Computed properties of Cr6GaSi (R-3m)

The starting structure is that of Fe3Si (Fm-3m), with Fe replaced by Cr and half of the Si replaced by Ga in one ordered arrangement.

How was it computed?
VASP relaxed the cell in PBEsol, with PBE PAW potentials (Si, Cr_pv, Ga_d), a 500 eV cutoff, Gaussian smearing of 0.1 eV. A copy was also relaxed with the machine-learned potential PET-OMat-S.

Computing times, on virtual CPUs of a shared server
Method | k-points | One run
PBEsol (VASP) | 11×11×11 | 2.2 min on 16 CPUs
SCAN (VASP) | 11×11×11 | 5.9 min on 12 CPUs
PET-OMat-S | n/a | under 1 s on 1 CPU
One run is the wall time to compute the 8-atom cell from scratch, at fixed geometry with those k-points, plus any analysis of its bands, orbitals and charges, which differs between methods.

The spins were started parallel, and another order may lie lower.

Where are the atoms?
The crystal is trigonal (R-3m). Its primitive cell in extended XYZ format, in Å:
8
Lattice="-4.0553 0 0 -2.0276 -3.512 0 2.0276 1.1707 6.6238" pbc="T T T"
Si -2.028 -1.171 3.312
Cr 0 0 2.512
Cr -2.028 -1.171 0.863
Cr -4.055 -2.341 1.672
Cr -2.028 -1.171 5.761
Cr -4.055 -2.341 4.112
Cr 0 0 4.951
Ga 0 0 0

What does the calculation predict?
Property | Method and value
Formation energy (eV/atom) | PET-OMat-S gives −0.059
Volume per atom (Å³) | PET-OMat-S gives 12.50
Bulk modulus (GPa) | PET-OMat-S gives 147

What is known of its stability?
At 0 K, PET-OMat-S finds no imaginary vibration in a supercell of 32 atoms.